Relaxed structures from a DFT study of interstitial Au in HfO2 (Pca21)

They can include metastable forms and reference structures, such as a clean host or a free molecule. Learned potentials proposed many of the starting structures, and made any amorphous part.

A periodic cell (AuHf32O64, charge +2, net moment 1 μB), relaxed in HSE06:
97
Lattice="10.4923 0 0 5.2462 -10.0601 0 5.2462 0 -10.1175" pbc="T T T"
Hf 10.577 -8.88 -10.093
Hf 16.263 -8.82 -10.072
Hf 13.328 -1.202 -10.107
Hf 8.022 -1.334 -10.039
Au 13.643 -8.67 -9.821
O 9.58 -0.013 -9.002
O 11.902 -5.18 -8.856
O 17.15 -5.223 -8.857
O 9.289 -4.82 -8.857
O 14.522 -4.827 -8.858
O 19.845 -9.886 -8.821
O 12.097 -0.104 -8.833
O 6.691 -0.252 -8.737
O 11.172 -7.879 -8.292
O 16.49 -7.872 -8.263
O 8.592 -7.189 -8.337
O 5.986 -2.868 -8.338
O 11.24 -2.824 -8.348
O 8.608 -2.225 -8.284
O 13.857 -2.187 -8.308
O 13.745 -7.187 -8.248
Hf 10.305 -6.181 -7.579
Hf 15.585 -6.186 -7.585
Hf 7.692 -3.885 -7.567
Hf 12.947 -3.836 -7.565
Hf 5.09 -1.207 -7.569
Hf 18.277 -8.854 -7.508
Hf 10.37 -1.224 -7.525
Hf 12.751 -8.849 -7.313
O 14.281 -9.895 -6.379
O 9.07 -9.902 -6.283
O 6.456 -5.235 -6.321
O 11.71 -5.225 -6.325
O 9.083 -4.847 -6.315
O 14.343 -4.835 -6.337
O 11.695 -0.177 -6.325
O 6.376 -0.162 -6.223
O 9.748 -7.224 -5.811
O 14.983 -7.221 -5.828
O 7.143 -2.855 -5.789
O 12.37 -2.857 -5.803
O 4.516 -2.201 -5.786
O 9.77 -2.175 -5.756
O 7.155 -7.899 -5.724
O 12.328 -7.864 -5.63
Hf 15.877 -8.884 -5.092
Hf 5.409 -3.858 -5.058
Hf 13.276 -1.211 -5.057
Hf 10.566 -8.874 -4.95
Hf 8.036 -6.202 -5.035
Hf 13.301 -6.158 -5.043
Hf 10.645 -3.871 -5.04
Hf 8.019 -1.192 -5.034
O 9.223 -9.891 -3.768
O 14.506 -9.861 -3.819
O 6.641 -5.219 -3.795
O 11.885 -5.227 -3.8
O 9.258 -4.845 -3.791
O 14.513 -4.842 -3.808
O 6.63 -0.2 -3.769
O 11.857 -0.226 -3.816
O 5.922 -7.889 -3.296
O 8.6 -7.228 -3.261
O 13.83 -7.189 -3.266
O 5.951 -2.849 -3.266
O 3.336 -2.194 -3.279
O 11.177 -7.918 -3.164
O 11.193 -2.863 -3.249
O 8.577 -2.144 -3.245
Hf 7.624 -8.914 -2.649
Hf 12.978 -8.901 -2.577
Hf 12.944 -3.869 -2.558
Hf 7.687 -3.824 -2.566
Hf 5.077 -6.2 -2.537
Hf 10.338 -6.201 -2.514
Hf 5.068 -1.191 -2.51
Hf 10.328 -1.164 -2.521
O 8.933 -9.961 -1.335
O 14.312 -9.861 -1.259
O 6.478 -5.163 -1.285
O 11.742 -5.215 -1.275
O 3.866 -4.816 -1.285
O 9.115 -4.757 -1.293
O 6.482 -0.2 -1.254
O 1.153 -0.087 -1.247
O 7.094 -7.669 -0.851
O 12.552 -7.848 -0.764
O 1.911 -2.884 -0.76
O 4.522 -2.196 -0.75
O 4.576 -7.169 -0.725
O 9.899 -7.093 -0.656
O 7.18 -2.855 -0.731
O 9.833 -2.148 -0.709
Hf 13.333 -6.132 -0.007
Hf 8.031 -5.953 -0.039
Hf 10.683 -3.857 -0.008
Hf 5.423 -3.83 -0.011

A periodic cell (AuHf32O64, charge +1), relaxed in HSE06:
97
Lattice="10.4923 0 0 5.2462 -10.0601 0 5.2462 0 -10.1175" pbc="T T T"
Hf 10.619 -8.886 -10.08
Hf 15.938 -3.856 -10.114
Hf 8.039 -1.178 -10.071
Au 13.652 -8.168 -9.403
O 11.879 -5.229 -8.925
O 17.139 -5.227 -8.872
O 14.48 -4.952 -8.914
O 9.258 -4.84 -8.881
O 11.985 -0.177 -8.863
O 9.46 -0.003 -8.943
O 19.785 -9.889 -8.842
O 6.64 -0.251 -8.745
O 16.407 -7.901 -8.324
O 8.547 -7.199 -8.32
O 5.915 -2.912 -8.283
O 11.188 -2.88 -8.335
O 8.563 -2.21 -8.301
O 13.818 -2.22 -8.325
O 11.138 -7.908 -8.245
Hf 18.193 -8.891 -7.574
Hf 10.281 -6.192 -7.608
Hf 7.686 -3.874 -7.597
Hf 12.928 -3.894 -7.608
Hf 5.033 -1.215 -7.575
Hf 10.335 -1.232 -7.552
O 13.775 -7.216 -7.543
Hf 15.594 -6.217 -7.535
Hf 12.691 -8.935 -7.203
O 11.714 -5.256 -6.364
O 9.083 -4.849 -6.354
O 14.358 -4.795 -6.354
O 9.017 -9.902 -6.309
O 14.265 -9.907 -6.311
O 6.47 -5.229 -6.343
O 11.666 -0.198 -6.323
O 6.307 -0.228 -6.18
O 7.154 -7.909 -5.782
O 9.767 -7.204 -5.798
O 7.146 -2.876 -5.768
O 12.367 -2.88 -5.829
O 4.49 -2.191 -5.771
O 9.754 -2.193 -5.752
O 12.321 -7.957 -5.471
O 15.149 -7.097 -5.536
Hf 8.019 -6.205 -5.082
Hf 13.312 -6.199 -5.093
Hf 5.384 -3.871 -5.083
Hf 10.651 -3.886 -5.074
Hf 13.24 -1.217 -5.068
Hf 15.901 -8.894 -5.036
Hf 8.013 -1.215 -5.003
Hf 10.518 -8.871 -4.923
O 9.196 -9.913 -3.771
O 14.508 -9.869 -3.787
O 6.617 -5.233 -3.834
O 11.878 -5.244 -3.829
O 9.231 -4.836 -3.844
O 14.476 -4.831 -3.819
O 6.614 -0.21 -3.755
O 11.87 -0.213 -3.784
O 8.584 -7.222 -3.308
O 11.178 -2.871 -3.263
O 5.932 -2.845 -3.289
O 3.305 -2.188 -3.259
O 5.937 -7.927 -3.232
O 13.771 -7.176 -3.211
O 8.579 -2.128 -3.215
O 11.124 -7.96 -3.111
Hf 7.682 -8.897 -2.565
Hf 12.957 -8.909 -2.557
Hf 5.03 -6.232 -2.581
Hf 10.327 -6.193 -2.561
Hf 7.653 -3.804 -2.635
Hf 12.927 -3.872 -2.544
Hf 5.043 -1.183 -2.531
Hf 10.348 -1.163 -2.503
O 6.406 -5.127 -1.375
O 9.127 -4.693 -1.382
O 14.351 -9.857 -1.258
O 9.1 -9.845 -1.281
O 11.713 -5.223 -1.285
O 3.828 -4.842 -1.289
O 6.512 -0.265 -1.274
O 1.239 -0.132 -1.213
O 7.098 -7.711 -0.878
O 9.809 -7.106 -0.757
O 4.517 -2.171 -0.756
O 12.472 -7.917 -0.723
O 4.56 -7.183 -0.706
O 1.919 -2.862 -0.715
O 7.184 -2.906 -0.717
O 9.836 -2.138 -0.69
Hf 7.952 -5.858 -0.239
Hf 10.826 -8.933 -0.057
Hf 13.286 -6.192 -0.019
Hf 5.36 -3.825 -0.028
Hf 8.065 -1.206 -0.008

A periodic cell (AuHf32O64, net moment 1 μB), relaxed in HSE06:
97
Lattice="10.4923 0 0 5.2462 -10.0601 0 5.2462 0 -10.1175" pbc="T T T"
Hf 10.65 -8.885 -10.086
Hf 8.039 -1.193 -10.063
Au 13.69 -8.265 -9.388
O 9.551 -0.125 -9.016
O 19.808 -9.886 -8.853
O 11.865 -5.237 -8.932
O 17.125 -5.232 -8.887
O 14.47 -4.959 -8.908
O 9.252 -4.833 -8.889
O 12.03 -0.152 -8.866
O 6.65 -0.254 -8.746
O 11.201 -2.881 -8.357
O 16.374 -7.906 -8.277
O 8.534 -7.18 -8.312
O 5.909 -2.909 -8.299
O 8.558 -2.228 -8.286
O 13.826 -2.217 -8.32
O 11.119 -7.9 -8.244
Hf 18.206 -8.879 -7.575
Hf 10.281 -6.17 -7.613
Hf 7.664 -3.887 -7.609
Hf 12.933 -3.908 -7.617
Hf 10.352 -1.252 -7.552
Hf 5.06 -1.198 -7.58
Hf 15.519 -6.231 -7.505
Hf 12.696 -8.805 -7.173
O 13.571 -6.922 -7.233
O 14.274 -9.867 -6.356
O 6.453 -5.236 -6.355
O 11.677 -5.204 -6.364
O 9.066 -4.843 -6.357
O 9.028 -9.89 -6.321
O 14.385 -4.697 -6.329
O 11.682 -0.201 -6.333
O 6.324 -0.183 -6.199
O 7.181 -7.927 -5.769
O 9.785 -7.194 -5.802
O 7.142 -2.863 -5.783
O 12.357 -2.859 -5.844
O 4.523 -2.149 -5.752
O 9.749 -2.176 -5.747
O 15.212 -7.082 -5.498
O 12.322 -7.982 -5.353
Hf 8.016 -6.205 -5.09
Hf 13.333 -6.207 -5.14
Hf 5.391 -3.858 -5.076
Hf 10.647 -3.876 -5.066
Hf 13.252 -1.217 -5.082
Hf 15.912 -8.903 -5.048
Hf 8.006 -1.189 -5.036
Hf 10.506 -8.873 -4.915
O 9.188 -9.924 -3.78
O 14.499 -9.874 -3.812
O 6.633 -5.236 -3.835
O 11.881 -5.249 -3.846
O 9.231 -4.839 -3.845
O 14.492 -4.849 -3.816
O 6.604 -0.23 -3.759
O 11.866 -0.227 -3.793
O 8.589 -7.235 -3.331
O 5.935 -2.86 -3.27
O 11.177 -2.879 -3.256
O 3.304 -2.208 -3.282
O 5.929 -7.953 -3.248
O 13.778 -7.183 -3.198
O 8.573 -2.132 -3.238
O 11.103 -7.987 -3.073
Hf 7.675 -8.901 -2.564
Hf 12.951 -8.908 -2.569
Hf 5.041 -6.254 -2.58
Hf 10.326 -6.2 -2.568
Hf 12.935 -3.89 -2.557
Hf 7.662 -3.811 -2.621
Hf 5.036 -1.19 -2.532
Hf 10.337 -1.167 -2.516
O 6.412 -5.134 -1.372
O 9.122 -4.726 -1.371
O 9.089 -9.874 -1.307
O 14.354 -9.859 -1.273
O 11.715 -5.233 -1.299
O 3.83 -4.858 -1.296
O 6.508 -0.273 -1.273
O 1.236 -0.147 -1.221
O 7.055 -7.689 -0.942
O 9.816 -7.12 -0.775
O 4.503 -2.208 -0.786
O 12.482 -7.923 -0.714
O 4.552 -7.189 -0.693
O 1.919 -2.881 -0.718
O 7.188 -2.899 -0.719
O 9.832 -2.151 -0.707
Hf 7.956 -5.929 -0.219
Hf 10.829 -8.93 -0.054
Hf 13.283 -6.192 -0.024
Hf 10.687 -3.873 -0.005
Hf 5.37 -3.838 -0.045
Hf 8.074 -1.203 -0.008

A periodic cell (AuHf32O64, charge -1), relaxed in HSE06:
97
Lattice="10.4923 0 0 5.2462 -10.0601 0 5.2462 0 -10.1175" pbc="T T T"
Hf 8.037 -1.184 -10.062
Hf 10.69 -8.899 -10.023
Au 13.539 -8.315 -9.494
O 9.611 -0.223 -9.074
O 19.814 -9.882 -8.861
O 11.845 -5.26 -8.926
O 17.107 -5.24 -8.882
O 14.456 -4.965 -8.899
O 9.233 -4.822 -8.872
O 12.044 -0.137 -8.867
O 6.613 -0.327 -8.741
O 16.32 -7.917 -8.271
O 8.498 -7.156 -8.279
O 5.888 -2.935 -8.284
O 11.209 -2.896 -8.346
O 8.551 -2.244 -8.284
O 13.821 -2.22 -8.311
O 11.047 -7.938 -8.151
Hf 18.21 -8.878 -7.581
Hf 10.273 -6.152 -7.603
Hf 7.648 -3.893 -7.602
Hf 12.936 -3.933 -7.608
Hf 10.362 -1.266 -7.562
Hf 5.062 -1.205 -7.566
Hf 15.492 -6.235 -7.494
Hf 12.717 -8.743 -7.186
O 13.524 -6.841 -7.172
O 14.278 -9.871 -6.401
O 11.7 -0.221 -6.352
O 9.036 -9.891 -6.335
O 6.44 -5.244 -6.339
O 11.658 -5.182 -6.348
O 9.056 -4.838 -6.347
O 14.388 -4.677 -6.294
O 6.342 -0.153 -6.204
O 7.188 -7.935 -5.792
O 9.806 -7.179 -5.805
O 7.146 -2.863 -5.779
O 12.366 -2.859 -5.839
O 4.547 -2.151 -5.737
O 9.751 -2.173 -5.741
O 15.216 -7.112 -5.537
O 12.362 -7.986 -5.306
Hf 15.904 -8.932 -5.106
Hf 8.024 -6.214 -5.097
Hf 13.372 -6.209 -5.095
Hf 8 -1.175 -5.053
Hf 13.27 -1.225 -5.09
Hf 5.399 -3.874 -5.04
Hf 10.654 -3.86 -5.047
Hf 10.519 -8.85 -4.911
O 9.204 -9.938 -3.804
O 14.499 -9.881 -3.838
O 6.684 -5.254 -3.8
O 11.915 -5.243 -3.83
O 14.557 -4.887 -3.771
O 9.251 -4.842 -3.837
O 11.872 -0.256 -3.809
O 6.61 -0.231 -3.757
O 16.406 -7.997 -3.37
O 8.655 -7.287 -3.415
O 5.955 -2.846 -3.273
O 3.318 -2.228 -3.299
O 11.189 -2.884 -3.237
O 8.584 -2.125 -3.246
O 11.126 -7.978 -3.067
O 13.837 -7.197 -3.135
Hf 7.662 -8.886 -2.611
Hf 12.954 -8.906 -2.559
Hf 10.332 -6.197 -2.567
Hf 7.671 -3.79 -2.604
Hf 5.154 -6.352 -2.468
Hf 12.974 -3.905 -2.536
Hf 5.043 -1.179 -2.539
Hf 10.34 -1.163 -2.522
O 9.111 -4.726 -1.362
O 9.077 -9.869 -1.342
O 14.36 -9.857 -1.281
O 6.943 -7.446 -1.285
O 11.708 -5.227 -1.292
O 6.386 -5.026 -1.346
O 3.822 -4.887 -1.262
O 6.49 -0.252 -1.267
O 1.245 -0.101 -1.228
O 9.807 -7.114 -0.802
O 4.477 -2.227 -0.825
O 12.467 -7.924 -0.695
O 1.916 -2.879 -0.708
O 7.184 -2.852 -0.711
O 9.839 -2.143 -0.709
O 4.558 -7.203 -0.589
Hf 7.925 -5.946 -0.232
Hf 10.774 -8.912 -0.043
Hf 13.264 -6.199 -0.007
Hf 10.675 -3.871 -0.001
Hf 5.347 -3.816 -0.026
Hf 8.072 -1.181 -0.006

A periodic cell (AuHf32O64, charge -2, net moment 1 μB), relaxed in HSE06:
97
Lattice="10.4923 0 0 5.2462 -10.0601 0 5.2462 0 -10.1175" pbc="T T T"
Hf 18.493 -6.232 -10.092
Hf 10.628 -3.872 -10.11
O 11.843 -0.278 -9.057
O 19.833 -9.95 -8.983
O 14.527 -9.871 -8.902
O 11.901 -5.233 -8.924
O 17.136 -5.237 -8.873
O 14.532 -4.854 -8.875
O 6.674 -0.189 -8.887
O 9.261 -4.874 -8.846
O 16.479 -7.936 -8.434
O 13.815 -7.185 -8.373
O 5.945 -2.866 -8.414
O 13.835 -2.182 -8.351
O 11.166 -7.916 -8.323
O 8.546 -7.236 -8.322
O 11.172 -2.91 -8.284
O 8.58 -2.204 -8.349
Hf 18.219 -9.036 -7.921
Hf 12.967 -8.87 -7.632
Hf 10.273 -6.267 -7.585
Hf 15.587 -6.252 -7.632
Hf 7.679 -3.872 -7.597
Hf 12.945 -3.869 -7.638
Hf 5.142 -1.197 -7.615
Hf 10.319 -1.164 -7.585
O 11.959 -0.469 -6.596
O 9.184 -9.863 -6.458
O 14.303 -9.931 -6.398
O 11.708 -5.26 -6.383
O 6.432 -5.2 -6.372
O 14.341 -4.836 -6.362
O 6.48 -0.153 -6.388
O 9.073 -4.795 -6.31
O 14.866 -7.275 -6.009
O 7.064 -2.73 -5.978
O 12.373 -7.872 -5.815
O 4.542 -2.169 -5.793
O 9.801 -2.188 -5.79
O 9.773 -7.164 -5.737
O 12.459 -2.975 -5.745
Au 7.434 -8.417 -5.462
Hf 13.272 -6.15 -5.151
Hf 8.03 -1.171 -5.163
Hf 10.659 -8.895 -5.139
Hf 10.675 -3.883 -5.095
Hf 13.27 -1.197 -5.144
Hf 5.418 -3.867 -5.019
Hf 8 -6.026 -4.859
Hf 15.599 -8.425 -4.535
O 5.953 -6.493 -4.125
O 7.131 -4.459 -4.075
O 9.242 -9.883 -3.87
O 11.762 -0.303 -3.857
O 6.589 -0.23 -3.891
O 14.377 -9.898 -3.814
O 11.958 -5.28 -3.809
O 9.463 -4.91 -3.771
O 14.48 -4.808 -3.771
O 13.933 -7.355 -3.451
O 11.184 -7.941 -3.273
O 11.171 -2.923 -3.251
O 3.259 -2.146 -3.26
O 8.581 -2.133 -3.332
O 5.858 -2.835 -3.137
O 8.495 -7.084 -3.008
Hf 12.879 -8.989 -2.584
Hf 7.652 -8.923 -2.567
Hf 12.936 -3.855 -2.566
Hf 5.015 -1.168 -2.586
Hf 10.339 -1.168 -2.614
O 5.665 -8.29 -2.478
Hf 10.366 -6.252 -2.514
Hf 5.01 -6.228 -2.404
Hf 7.813 -3.707 -2.419
O 6.477 -5.216 -1.377
O 6.466 -0.226 -1.377
O 9.088 -9.869 -1.317
O 14.328 -9.921 -1.322
O 11.727 -5.253 -1.284
O 3.805 -4.856 -1.251
O 9.121 -4.85 -1.263
O 1.275 -0.343 -1.277
O 9.733 -2.273 -0.851
O 12.437 -7.928 -0.796
O 9.854 -7.18 -0.679
O 1.929 -2.914 -0.723
O 4.535 -2.176 -0.726
O 7.273 -7.977 -0.601
O 4.516 -7.149 -0.562
O 7.126 -2.881 -0.639
Hf 5.48 -8.896 -0.148
Hf 10.631 -8.934 -0.087
Hf 8.088 -1.221 -0.062
Hf 8.061 -6.221 -0.042
Hf 10.678 -3.89 -0.041
Hf 2.8 -1.208 -0.017

A periodic cell (AuHf32O64, charge -3), relaxed in HSE06:
97
Lattice="10.4923 0 0 5.2462 -10.0601 0 5.2462 0 -10.1175" pbc="T T T"
Hf 18.495 -6.225 -10.105
Hf 10.639 -3.873 -10.109
O 11.817 -0.297 -9.066
O 19.848 -9.969 -8.988
O 14.525 -9.867 -8.915
O 11.912 -5.231 -8.925
O 17.156 -5.231 -8.869
O 14.549 -4.863 -8.859
O 6.68 -0.183 -8.886
O 9.272 -4.87 -8.848
O 16.477 -7.928 -8.491
O 8.566 -7.234 -8.365
O 13.816 -7.186 -8.363
O 5.945 -2.857 -8.41
O 8.579 -2.202 -8.357
O 13.831 -2.192 -8.35
O 11.164 -7.913 -8.314
O 11.174 -2.924 -8.279
Hf 18.198 -9 -7.966
Hf 12.964 -8.868 -7.63
Hf 10.269 -6.258 -7.579
Hf 15.608 -6.275 -7.607
Hf 7.684 -3.868 -7.586
Hf 12.953 -3.877 -7.624
Hf 5.135 -1.191 -7.611
Hf 10.322 -1.168 -7.597
O 11.954 -0.496 -6.599
O 9.172 -9.855 -6.453
O 14.294 -9.953 -6.424
O 11.702 -5.261 -6.381
O 6.4 -5.149 -6.384
O 6.467 -0.147 -6.389
O 9.065 -4.81 -6.308
O 14.327 -4.844 -6.348
O 14.846 -7.275 -6
O 7.061 -2.712 -5.979
O 12.363 -7.881 -5.807
O 4.529 -2.174 -5.797
O 9.793 -2.199 -5.79
O 9.782 -7.159 -5.73
O 12.451 -2.983 -5.729
Au 7.418 -8.398 -5.517
Hf 8.031 -1.16 -5.164
Hf 10.636 -8.903 -5.136
Hf 13.265 -6.162 -5.144
Hf 10.664 -3.893 -5.09
Hf 13.253 -1.183 -5.141
Hf 5.415 -3.869 -5.018
Hf 7.985 -6.072 -4.824
Hf 15.65 -8.415 -4.526
O 5.939 -6.456 -4.13
O 7.146 -4.444 -4.101
O 9.266 -9.926 -3.862
O 6.596 -0.234 -3.893
O 14.392 -9.891 -3.828
O 11.952 -5.289 -3.802
O 9.465 -4.912 -3.759
O 14.469 -4.801 -3.766
O 11.744 -0.36 -3.846
O 13.924 -7.339 -3.434
O 11.169 -7.951 -3.266
O 8.575 -2.127 -3.322
O 11.16 -2.941 -3.236
O 3.265 -2.155 -3.247
O 5.861 -2.853 -3.127
O 8.494 -7.044 -2.942
Hf 12.894 -8.987 -2.604
Hf 7.655 -8.917 -2.61
Hf 12.929 -3.854 -2.567
Hf 5.026 -1.18 -2.578
Hf 10.335 -1.169 -2.61
O 5.679 -8.276 -2.477
Hf 10.374 -6.247 -2.501
Hf 4.999 -6.22 -2.406
Hf 7.818 -3.722 -2.433
O 6.479 -5.215 -1.384
O 6.485 -0.231 -1.389
O 9.1 -9.873 -1.327
O 14.332 -9.915 -1.329
O 11.729 -5.244 -1.274
O 1.275 -0.336 -1.278
O 3.809 -4.848 -1.25
O 9.128 -4.838 -1.249
O 12.439 -7.921 -0.825
O 9.74 -2.264 -0.835
O 9.864 -7.176 -0.67
O 1.929 -2.909 -0.72
O 4.54 -2.172 -0.712
O 7.273 -7.976 -0.585
O 4.523 -7.14 -0.569
O 7.133 -2.881 -0.643
Hf 5.486 -8.893 -0.151
Hf 10.629 -8.95 -0.116
Hf 8.089 -1.214 -0.061
Hf 8.074 -6.227 -0.038
Hf 10.676 -3.888 -0.025
Hf 2.796 -1.195 -0.024

A periodic cell (AuHf32O64, charge +4, net moment 1 μB), relaxed in DD-RSH-CAM:
97
Lattice="10.4923 0 0 5.2462 -10.0601 0 5.2462 0 -10.1175" pbc="T T T"
Hf 10.579 -8.871 -10.067
Hf 18.598 -6.114 -10.111
Hf 10.669 -3.813 -10.11
Hf 13.37 -1.237 -10.089
Hf 16.441 -8.826 -9.999
Hf 7.997 -1.428 -10.027
Au 13.773 -8.717 -9.898
O 14.946 -10.009 -9.024
O 6.955 -0.003 -8.872
O 19.994 -9.974 -8.784
O 17.17 -5.168 -8.841
O 11.912 -5.146 -8.831
O 14.54 -4.879 -8.845
O 9.303 -4.817 -8.841
O 12.25 -0.039 -8.813
O 13.761 -7.325 -8.469
O 6.089 -2.725 -8.459
O 8.63 -7.22 -8.384
O 11.271 -2.777 -8.368
O 11.203 -7.837 -8.267
O 13.9 -2.251 -8.32
O 8.651 -2.218 -8.299
O 16.561 -7.82 -8.232
Hf 10.293 -6.188 -7.559
Hf 15.617 -6.173 -7.567
Hf 7.71 -3.866 -7.553
Hf 12.936 -3.832 -7.53
Hf 5.066 -1.278 -7.481
Hf 10.365 -1.232 -7.486
Hf 18.321 -8.803 -7.412
Hf 12.787 -8.765 -7.248
O 14.258 -9.929 -6.383
O 6.436 -5.22 -6.316
O 11.687 -5.217 -6.306
O 9.051 -4.862 -6.3
O 14.331 -4.863 -6.327
O 6.366 -0.13 -6.292
O 11.665 -0.145 -6.326
O 9.041 -9.943 -6.223
O 14.846 -7.302 -5.965
O 9.66 -7.28 -5.849
O 7.069 -2.816 -5.848
O 12.328 -2.842 -5.813
O 4.456 -2.243 -5.777
O 9.729 -2.202 -5.786
O 7.086 -7.868 -5.701
O 12.256 -7.834 -5.595
Hf 15.827 -8.883 -5.099
Hf 8.015 -6.198 -5.005
Hf 13.274 -6.155 -5.021
Hf 5.393 -3.874 -5.033
Hf 10.62 -3.866 -5.031
Hf 7.992 -1.198 -5.041
Hf 13.23 -1.228 -5.01
Hf 10.536 -8.89 -4.937
O 14.477 -9.87 -3.82
O 6.629 -5.194 -3.784
O 11.855 -5.234 -3.787
O 9.255 -4.862 -3.788
O 14.489 -4.848 -3.806
O 6.602 -0.203 -3.795
O 11.818 -0.211 -3.835
O 9.203 -9.905 -3.71
O 5.916 -7.863 -3.309
O 8.595 -7.231 -3.25
O 13.846 -7.204 -3.297
O 5.955 -2.838 -3.271
O 11.199 -2.847 -3.281
O 3.335 -2.203 -3.259
O 8.568 -2.169 -3.288
O 11.163 -7.923 -3.166
Hf 7.577 -8.912 -2.677
Hf 12.97 -8.904 -2.588
Hf 10.341 -6.199 -2.556
Hf 12.924 -3.873 -2.562
Hf 5.058 -6.192 -2.524
Hf 7.694 -3.823 -2.55
Hf 5.085 -1.211 -2.504
Hf 10.301 -1.162 -2.523
O 8.808 -9.948 -1.268
O 6.468 -5.169 -1.268
O 11.697 -5.248 -1.256
O 3.852 -4.812 -1.281
O 9.114 -4.815 -1.29
O 6.469 -0.194 -1.251
O 1.085 -0.046 -1.288
O 14.279 -9.872 -1.236
O 12.585 -7.798 -0.814
O 7.202 -7.71 -0.788
O 12.371 -2.913 -0.803
O 9.805 -2.194 -0.764
O 4.619 -7.156 -0.728
O 7.172 -2.859 -0.74
O 4.506 -2.181 -0.746
O 9.904 -7.178 -0.588
Hf 7.991 -5.917 -0.015
Hf 10.673 -3.867 -0.013

A periodic cell (AuHf32O64, charge +3), relaxed in DD-RSH-CAM:
97
Lattice="10.4923 0 0 5.2462 -10.0601 0 5.2462 0 -10.1175" pbc="T T T"
Hf 10.545 -8.879 -10.073
Hf 16.346 -8.758 -10.052
Hf 18.604 -6.109 -10.114
Hf 13.322 -1.211 -10.092
Hf 7.972 -1.389 -10.004
Au 13.713 -8.716 -9.878
O 14.859 -10.007 -9
O 11.929 -5.161 -8.852
O 17.176 -5.198 -8.854
O 19.855 -9.906 -8.796
O 14.539 -4.885 -8.845
O 9.312 -4.822 -8.847
O 12.124 -0.073 -8.826
O 6.698 -0.229 -8.744
O 13.734 -7.345 -8.436
O 8.616 -7.204 -8.36
O 6.02 -2.84 -8.368
O 11.258 -2.797 -8.36
O 11.179 -7.876 -8.293
O 16.534 -7.834 -8.253
O 8.627 -2.217 -8.284
O 13.878 -2.219 -8.327
Hf 10.308 -6.195 -7.565
Hf 15.62 -6.176 -7.566
Hf 7.708 -3.88 -7.552
Hf 5.086 -1.223 -7.555
Hf 18.294 -8.845 -7.472
Hf 12.946 -3.832 -7.545
Hf 10.372 -1.218 -7.51
Hf 12.729 -8.87 -7.301
O 14.26 -9.919 -6.379
O 6.447 -5.223 -6.326
O 11.699 -5.214 -6.32
O 9.072 -4.866 -6.307
O 14.332 -4.861 -6.336
O 11.675 -0.157 -6.323
O 9.053 -9.92 -6.244
O 6.357 -0.163 -6.222
O 14.924 -7.259 -5.91
O 9.716 -7.252 -5.825
O 7.125 -2.85 -5.802
O 12.358 -2.847 -5.807
O 4.494 -2.222 -5.797
O 9.76 -2.189 -5.778
O 7.124 -7.883 -5.718
O 12.296 -7.855 -5.654
Hf 15.852 -8.88 -5.097
Hf 5.399 -3.858 -5.054
Hf 8.037 -6.207 -5.016
Hf 13.283 -6.168 -5.036
Hf 10.636 -3.868 -5.031
Hf 8.012 -1.201 -5.028
Hf 13.265 -1.223 -5.028
Hf 10.556 -8.879 -4.928
O 14.504 -9.87 -3.814
O 6.638 -5.201 -3.798
O 11.885 -5.218 -3.8
O 9.262 -4.856 -3.786
O 14.505 -4.845 -3.813
O 6.632 -0.198 -3.768
O 11.846 -0.212 -3.825
O 9.229 -9.901 -3.706
O 5.929 -7.866 -3.308
O 8.607 -7.235 -3.262
O 13.853 -7.2 -3.296
O 5.957 -2.837 -3.276
O 11.206 -2.848 -3.265
O 3.347 -2.196 -3.265
O 8.584 -2.16 -3.264
O 11.197 -7.904 -3.181
Hf 7.594 -8.902 -2.671
Hf 12.982 -8.9 -2.583
Hf 12.938 -3.87 -2.559
Hf 7.697 -3.827 -2.568
Hf 5.074 -6.185 -2.538
Hf 10.354 -6.203 -2.51
Hf 5.087 -1.219 -2.492
Hf 10.316 -1.169 -2.509
O 8.805 -9.935 -1.253
O 6.492 -5.169 -1.282
O 11.749 -5.201 -1.275
O 3.878 -4.806 -1.285
O 9.119 -4.752 -1.288
O 6.443 -0.158 -1.25
O 1.095 -0.047 -1.262
O 14.276 -9.877 -1.246
O 12.592 -7.813 -0.787
O 7.172 -7.704 -0.799
O 12.377 -2.884 -0.78
O 7.154 -2.835 -0.761
O 4.61 -7.161 -0.738
O 9.934 -7.087 -0.67
O 4.502 -2.176 -0.732
O 9.815 -2.161 -0.715
Hf 8.04 -5.939 -0.045
Hf 10.679 -3.863 -0.002
Hf 5.431 -3.818 -0.002
